Crystal record: Cu2CdPbSeS3 (P1)

This crystal was derived from Cu2CdGeSe4 (I-42m) by replacing 75% of the Se by S in an ordered pattern, then rearranging the Cu and Cd atoms into a pattern of space group P1, then replacing Ge by Pb.

How was it computed?
We optimised the atoms and lattice with plane-wave r2SCAN in VASP. For comparison we relaxed it with PBEsol (VASP) and the machine-learned potential SevenNet-l3i5.

Computing times, on virtual CPUs of a shared Intel Xeon server
Method | k-points | One run
r2SCAN (VASP) | 8×8×7 | not given
r2SCAN (GPAW) | 8×8×7 | 8.2 min on 8 CPUs
PBEsol (VASP) | 8×8×7 | not given
r2SCAN+D3(BJ) (GPAW) | 8×8×7 | 14 min on 8 CPUs
SevenNet-l3i5 | n/a | under 1 s on 1 CPU
One run is the wall time to compute the 8-atom cell from scratch, at fixed geometry with those k-points, plus any analysis of its bands, orbitals and charges, which differs between methods.

The formation energy's elemental references include the S8 molecule. The density of states is a broadened average over interpolated bands, and can be 20% or more from the value at the Fermi level itself.

Where are the atoms?
{"space_group": "P1 (No. 1)", "abc_angstrom": [5.673, 5.679, 6.936], "angles": [114.06, 113.75, 90.15], "sites": [["Cu", "1a", 0.7703, 0.2657, 0.512], ["Cd", "1a", 0.2463, 0.7424, 0.5052], ["Pb", "1a", 0.5039, 0.4908, 0.9984], ["Se", "1a", 0.3719, 0.9262, 0.2567], ["S", "1a", 0.0782, 0.1168, 0.7434], ["S", "1a", 0.8842, 0.33, 0.2545], ["S", "1a", 0.6652, 0.6264, 0.7444], ["Cu", "1a", 0.9801, 0.0016, 0.9855]]}

What does the calculation predict?
Property | r2SCAN | PBEsol | SevenNet-l3i5
Formation energy (eV/atom) | −0.426 | −0.318 | −0.325
Volume per atom (Å³) | 22.88 | 22.34 | 23.39
Bulk modulus (GPa) | n/a | n/a | 55
Density of states at E_F (states/eV per atom) | 0.29 | 0.33 | n/a

It has no band gap in r2SCAN, and the states at the Fermi level are mainly Cu d and S p.

What is known of its stability?
At 0 K, SevenNet-l3i5 finds no imaginary vibration in a supercell of 64 atoms.